Trigonal TlSnSe3 from first principles

TlSnSe3 was derived from InSnSe3 (P-31m) by replacing In by Tl.

Our DFT code relaxed the cell in r2SCAN+D3(BJ), with our DFT code's soft PAW datasets, plane waves to 500 eV, Gaussian smearing of 0.1 eV. A copy was also relaxed with rVV10 (our DFT code) and PBEsol+D3(BJ) (VASP).

Computing times, on virtual CPUs of a shared AMD EPYC server
Method | k-points | One run
r2SCAN+D3(BJ) (our DFT code) | 5×5×5 | 64 s on 1 CPU
r2SCAN+D3(BJ) (VASP) | 5×5×5 | not given
rVV10 (our DFT code) | 5×5×5 | 47 s on 1 CPU
PBEsol+D3(BJ) (VASP) | 5×5×5 | not given
rMS-RPBEl (VASP) | 5×5×5 | not given
r2SCAN+rVV10 (VASP) | 5×5×5 | not given
HSE06+D3(BJ) (VASP) | 6×6×6 | not given
HSE12s (VASP) | 3×3×3 | not given
One run is the wall time to compute the 10-atom cell from scratch, at fixed geometry with those k-points, plus any analysis of its bands, orbitals and charges, which differs between methods. HSE06+D3(BJ) (VASP) takes its exact exchange from every second k-point along each axis.

The density of states is a broadened average over interpolated bands, and can be 20% or more from the value at the Fermi level itself.

The crystal is trigonal (P-31m). Its primitive cell in POSCAR format:
TlSnSe3
1.0
6.8933 0 0
-3.4467 5.9698 0
0 0 6.9641
Se Tl Sn
6 2 2
Direct
0.3598 0 0.2707
0.6402 0 0.7293
0 0.3598 0.2707
0 0.6402 0.7293
0.6402 0.6402 0.2707
0.3598 0.3598 0.7293
0.3333 0.6667 0
0.6667 0.3333 0
0 0 0.1958
0 0 0.8042

At 0 K, r2SCAN+D3(BJ) finds no imaginary vibration at the zone centre.

Formation energy (eV/atom): r2SCAN+D3(BJ) gives −0.242, rVV10 gives −0.148, PBEsol+D3(BJ) gives −0.143
Volume per atom (Å³): r2SCAN+D3(BJ) gives 28.66, rVV10 gives 29.61, PBEsol+D3(BJ) gives 26.07
Bulk modulus (GPa): rVV10 gives 28
Density of states at E_F (states/eV per atom): r2SCAN+D3(BJ) gives 0.08, rVV10 gives 0.21, PBEsol+D3(BJ) gives 0.17
Shear modulus (GPa): rVV10 gives 8
Highest phonon at Γ (cm⁻¹): r2SCAN+D3(BJ) gives 237, rVV10 gives 215

It has no band gap in r2SCAN+D3(BJ), and the states at the Fermi level are mainly Se p. It has none in HSE06+D3(BJ) either.